Relaxed structures: SrLaZn2Si2

Biaxial strain was applied to SrLaZn2Si2 in the (0001) plane. Positive strain is tensile. Indices refer to the conventional cell of the ordered crystal (P-3m1). The atoms and the rest of the lattice relaxed, so that the only stress is the imposed one.

SrLaZn2Si2 (P-3m1), relaxed in PBEsol (VASP):
{"group": "P-3m1", "cell": {"a": 4.213, "c": 8.759}, "sites": [["La", "1b", 0, 0, 0.5], ["Si", "2d", "1/3", "2/3", 0.7383], ["Sr", "1a", 0, 0, 0], ["Zn", "2d", "1/3", "2/3", 0.2649]]}

SrLaZn2Si2 (P-3m1), relaxed in SG4 (VASP):
{"group": "P-3m1", "cell": {"a": 4.216, "c": 8.731}, "sites": [["La", "1b", 0, 0, 0.5], ["Si", "2d", "1/3", "2/3", 0.7373], ["Sr", "1a", 0, 0, 0], ["Zn", "2d", "1/3", "2/3", 0.265]]}

SrLaZn2Si2 (P-3m1), relaxed in WC (Quantum ESPRESSO):
{"group": "P-3m1", "cell": {"a": 4.212, "c": 8.781}, "sites": [["La", "1b", 0, 0, 0.5], ["Si", "2d", "1/3", "2/3", 0.7394], ["Sr", "1a", 0, 0, 0], ["Zn", "2d", "1/3", "2/3", 0.2656]]}

SrLaZn2Si2 (P-3m1), relaxed in BLYP (SIESTA):
{"group": "P-3m1", "cell": {"a": 4.323, "c": 9.115}, "sites": [["La", "1b", 0, 0, 0.5], ["Si", "2d", "1/3", "2/3", 0.744], ["Sr", "1a", 0, 0, 0], ["Zn", "2d", "1/3", "2/3", 0.2648]]}

SrLaZn2Si2 (P-3m1), +0.75% biaxial strain in the (0001) plane, relaxed in r2SCAN (VASP):
{"group": "P-3m1", "cell": {"a": 4.266, "c": 8.914}, "sites": [["La", "1b", 0, 0, 0.5], ["Si", "2d", "1/3", "2/3", 0.74], ["Sr", "1a", 0, 0, 0], ["Zn", "2d", "1/3", "2/3", 0.2649]]}

SrLaZn2Si2 (P-3m1), +0.75% biaxial strain in the (0001) plane, relaxed in PBEsol (VASP):
{"group": "P-3m1", "cell": {"a": 4.245, "c": 8.707}, "sites": [["La", "1b", 0, 0, 0.5], ["Si", "2d", "1/3", "2/3", 0.738], ["Sr", "1a", 0, 0, 0], ["Zn", "2d", "1/3", "2/3", 0.2659]]}

SrLaZn2Si2 (P-3m1), +0.75% biaxial strain in the (0001) plane, relaxed in SG4 (VASP):
{"group": "P-3m1", "cell": {"a": 4.247, "c": 8.676}, "sites": [["La", "1b", 0, 0, 0.5], ["Si", "2d", "1/3", "2/3", 0.7369], ["Sr", "1a", 0, 0, 0], ["Zn", "2d", "1/3", "2/3", 0.266]]}

SrLaZn2Si2 (P-3m1), +0.75% biaxial strain in the (0001) plane, relaxed in BLYP (SIESTA):
{"group": "P-3m1", "cell": {"a": 4.355, "c": 9.072}, "sites": [["La", "1b", 0, 0, 0.5], ["Si", "2d", "1/3", "2/3", 0.7439], ["Sr", "1a", 0, 0, 0], ["Zn", "2d", "1/3", "2/3", 0.2658]]}

SrLaZn2Si2 (P-3m1), +1.5% biaxial strain in the (0001) plane, relaxed in r2SCAN (VASP):
{"group": "P-3m1", "cell": {"a": 4.298, "c": 8.869}, "sites": [["La", "1b", 0, 0, 0.5], ["Si", "2d", "1/3", "2/3", 0.7396], ["Sr", "1a", 0, 0, 0], ["Zn", "2d", "1/3", "2/3", 0.2654]]}

SrLaZn2Si2 (P-3m1), +1.5% biaxial strain in the (0001) plane, relaxed in PBEsol (VASP):
{"group": "P-3m1", "cell": {"a": 4.276, "c": 8.652}, "sites": [["La", "1b", 0, 0, 0.5], ["Si", "2d", "1/3", "2/3", 0.7376], ["Sr", "1a", 0, 0, 0], ["Zn", "2d", "1/3", "2/3", 0.2669]]}

SrLaZn2Si2 (P-3m1), +1.5% biaxial strain in the (0001) plane, relaxed in SG4 (VASP):
{"group": "P-3m1", "cell": {"a": 4.279, "c": 8.619}, "sites": [["La", "1b", 0, 0, 0.5], ["Si", "2d", "1/3", "2/3", 0.7365], ["Sr", "1a", 0, 0, 0], ["Zn", "2d", "1/3", "2/3", 0.2671]]}

SrLaZn2Si2 (P-3m1), +1.5% biaxial strain in the (0001) plane, relaxed in BLYP (SIESTA):
{"group": "P-3m1", "cell": {"a": 4.388, "c": 9.028}, "sites": [["La", "1b", 0, 0, 0.5], ["Si", "2d", "1/3", "2/3", 0.7438], ["Sr", "1a", 0, 0, 0], ["Zn", "2d", "1/3", "2/3", 0.2667]]}

SrLaZn2Si2 (P-3m1), +2.25% biaxial strain in the (0001) plane, relaxed in r2SCAN (VASP):
{"group": "P-3m1", "cell": {"a": 4.33, "c": 8.818}, "sites": [["La", "1b", 0, 0, 0.5], ["Si", "2d", "1/3", "2/3", 0.7394], ["Sr", "1a", 0, 0, 0], ["Zn", "2d", "1/3", "2/3", 0.2664]]}

SrLaZn2Si2 (P-3m1), +2.25% biaxial strain in the (0001) plane, relaxed in PBEsol (VASP):
{"group": "P-3m1", "cell": {"a": 4.308, "c": 8.594}, "sites": [["La", "1b", 0, 0, 0.5], ["Si", "2d", "1/3", "2/3", 0.7372], ["Sr", "1a", 0, 0, 0], ["Zn", "2d", "1/3", "2/3", 0.268]]}

SrLaZn2Si2 (P-3m1), +2.25% biaxial strain in the (0001) plane, relaxed in SG4 (VASP):
{"group": "P-3m1", "cell": {"a": 4.311, "c": 8.557}, "sites": [["La", "1b", 0, 0, 0.5], ["Si", "2d", "1/3", "2/3", 0.7361], ["Sr", "1a", 0, 0, 0], ["Zn", "2d", "1/3", "2/3", 0.2681]]}

SrLaZn2Si2 (P-3m1), +2.25% biaxial strain in the (0001) plane, relaxed in WC (Quantum ESPRESSO):
{"group": "P-3m1", "cell": {"a": 4.307, "c": 8.621}, "sites": [["La", "1b", 0, 0, 0.5], ["Si", "2d", "1/3", "2/3", 0.7383], ["Sr", "1a", 0, 0, 0], ["Zn", "2d", "1/3", "2/3", 0.2685]]}

SrLaZn2Si2 (P-3m1), +2.25% biaxial strain in the (0001) plane, relaxed in BLYP (SIESTA):
{"group": "P-3m1", "cell": {"a": 4.42, "c": 8.98}, "sites": [["La", "1b", 0, 0, 0.5], ["Si", "2d", "1/3", "2/3", 0.7438], ["Sr", "1a", 0, 0, 0], ["Zn", "2d", "1/3", "2/3", 0.2678]]}

SrLaZn2Si2 (P-3m1), +2.25% biaxial strain in the (0001) plane, other dimensions held, relaxed in r2SCAN (VASP):
{"group": "P-3m1", "cell": {"a": 4.33, "c": 8.954}, "sites": [["La", "1b", 0, 0, 0.5], ["Si", "2d", "1/3", "2/3", 0.7389], ["Sr", "1a", 0, 0, 0], ["Zn", "2d", "1/3", "2/3", 0.266]]}

SrLaZn2Si2 (P-3m1), +2.25% biaxial strain in the (0001) plane, other dimensions held, relaxed in PBEsol (VASP):
{"group": "P-3m1", "cell": {"a": 4.308, "c": 8.759}, "sites": [["La", "1b", 0, 0, 0.5], ["Si", "2d", "1/3", "2/3", 0.7364], ["Sr", "1a", 0, 0, 0], ["Zn", "2d", "1/3", "2/3", 0.2686]]}

SrLaZn2Si2 (P-3m1), +2.25% biaxial strain in the (0001) plane, other dimensions held, relaxed in SG4 (VASP):
{"group": "P-3m1", "cell": {"a": 4.311, "c": 8.731}, "sites": [["La", "1b", 0, 0, 0.5], ["Si", "2d", "1/3", "2/3", 0.7352], ["Sr", "1a", 0, 0, 0], ["Zn", "2d", "1/3", "2/3", 0.2689]]}

SrLaZn2Si2 (P-3m1), +2.25% biaxial strain in the (0001) plane, other dimensions held, relaxed in BLYP (SIESTA):
{"group": "P-3m1", "cell": {"a": 4.42, "c": 9.114}, "sites": [["La", "1b", 0, 0, 0.5], ["Si", "2d", "1/3", "2/3", 0.7434], ["Sr", "1a", 0, 0, 0], ["Zn", "2d", "1/3", "2/3", 0.2684]]}
